Relaxed structures: SnGe3Si2N8

One point defect at a time was put into SnGe3Si2N8: N vacancy (site 3 of 8); Sn-on-Si antisite (site 2 of 2); Sn-on-Ge antisite (site 1 of 3). The perfect cell has 42 atoms. Its lattice was held, and the atoms relaxed.

A neutral N vacancy (site 3 of 8) in SnGe3Si2N8 (Pm), 42-atom cell, spin-polarized, relaxed in PBEsol:
41
Lattice="-7.968 0 -0.0446 3.9454 0 -7.0405 0 -9.2286 0" pbc="T T T"
N -1.533 -7.723 -6.875
N -1.491 -4.614 -6.912
N -1.533 -1.505 -6.875
Ge -1.475 -6.158 -5.863
Ge -1.475 -3.07 -5.863
Ge -1.741 0 -5.655
Ge 1.683 -6.154 -5.298
Ge 1.683 -3.074 -5.298
Ge 1.663 0 -5.266
N 2.622 -7.689 -4.844
N 2.574 -4.614 -4.847
N 2.622 -1.539 -4.844
N -0.038 -6.154 -4.677
N -2.972 -6.065 -4.714
N -2.972 -3.164 -4.714
N -0.038 -3.074 -4.677
N -0.081 0 -4.666
Si -3.737 -7.557 -4.225
Si -3.8 -4.614 -4.219
Si -3.737 -1.672 -4.225
Si -0.221 -6.155 -2.961
Si -0.221 -3.074 -2.961
Si -0.211 0 -2.948
N -4.052 -7.703 -2.521
N -0.96 -7.691 -2.523
N -4.092 -4.614 -2.515
N -0.944 -4.614 -2.509
N -4.052 -1.526 -2.521
N -0.96 -1.537 -2.523
N -6.634 -6.16 -2.212
N -6.634 -3.069 -2.212
N -6.625 0 -2.209
Ge -5.737 -7.696 -1.7
Ge -5.751 -4.614 -1.721
Ge -5.737 -1.533 -1.7
Sn -2.535 -4.614 -1.254
Sn -2.514 -7.699 -1.221
Sn -2.514 -1.529 -1.221
N -2.52 -6.147 -0.039
N -2.52 -3.082 -0.039
N -2.277 0 -0.028

A neutral Sn-on-Si antisite (site 2 of 2) in SnGe3Si2N8 (Pm), 42-atom cell, relaxed in PBEsol:
42
Lattice="-7.968 0 -0.0446 3.9454 0 -7.0405 0 -9.2286 0" pbc="T T T"
N 1.376 -6.129 -7.005
N 1.376 -3.099 -7.005
N -1.466 -7.656 -6.931
N -1.51 -4.614 -6.892
N -1.466 -1.572 -6.931
Ge -1.518 0 -5.956
Ge -1.454 -6.143 -5.833
Ge -1.454 -3.086 -5.833
Ge 1.788 0 -5.385
Ge 1.697 -6.149 -5.236
Ge 1.697 -3.08 -5.236
N 0.019 0 -4.966
N 2.618 -7.689 -4.819
N 2.61 -4.614 -4.816
N 2.618 -1.539 -4.819
N -2.981 -6.145 -4.719
N -2.981 -3.083 -4.719
N -2.926 0 -4.677
N -0.032 -6.142 -4.639
N -0.032 -3.086 -4.639
Si -3.743 -7.676 -4.199
Si -3.754 -4.614 -4.208
Si -3.743 -1.552 -4.199
Sn -0.382 0 -3.011
Si -0.25 -6.095 -2.933
Si -0.25 -3.133 -2.933
N -4.095 -7.699 -2.506
N -1.161 -7.458 -2.511
N -4.057 -4.614 -2.494
N -0.975 -4.614 -2.475
N -1.161 -1.77 -2.511
N -4.095 -1.529 -2.506
N -6.646 -6.138 -2.213
N -6.646 -3.09 -2.213
N -6.611 0 -2.054
Ge -5.752 -7.669 -1.734
Ge -5.731 -4.614 -1.717
Ge -5.752 -1.559 -1.734
Sn -2.629 -7.664 -1.157
Sn -2.523 -4.614 -1.198
Sn -2.629 -1.565 -1.157
N -1.976 0 -0.149

A neutral Sn-on-Ge antisite (site 1 of 3) in SnGe3Si2N8 (Pm), 42-atom cell, relaxed in PBEsol:
42
Lattice="-7.968 0 -0.0446 3.9454 0 -7.0405 0 -9.2286 0" pbc="T T T"
N -1.489 -7.545 -6.978
N -1.489 -1.683 -6.978
N 1.208 0 -7.014
N -1.514 -4.614 -6.928
Ge -1.51 -6.109 -5.857
Ge -1.51 -3.12 -5.857
Sn -1.375 0 -5.882
Ge 1.683 -6.15 -5.28
Ge 1.683 -3.079 -5.28
Ge 1.753 0 -5.263
N 2.622 -7.676 -4.861
N 2.622 -1.553 -4.861
N 2.575 -4.614 -4.806
N -0.061 -6.168 -4.695
N -2.984 -6.141 -4.686
N -2.984 -3.087 -4.686
N -0.061 -3.06 -4.695
N -3.032 0 -4.65
N 0.105 0 -4.533
Si -3.768 -7.685 -4.204
Si -3.785 -4.614 -4.199
Si -3.768 -1.544 -4.204
Si -0.259 -6.153 -2.973
Si -0.259 -3.075 -2.973
Si -0.195 0 -2.865
N -4.079 -7.665 -2.508
N -0.969 -7.698 -2.483
N -4.087 -4.614 -2.495
N -0.991 -4.614 -2.549
N -4.079 -1.564 -2.508
N -0.969 -1.531 -2.483
N -6.66 -6.14 -2.262
N -6.66 -3.089 -2.262
N -6.639 0 -2.08
Ge -5.747 -7.651 -1.754
Ge -5.766 -4.614 -1.752
Ge -5.747 -1.578 -1.754
Sn -2.554 -7.694 -1.213
Sn -2.535 -4.614 -1.229
Sn -2.554 -1.534 -1.213
N -2.351 -6.15 -0.036
N -2.351 -3.079 -0.036
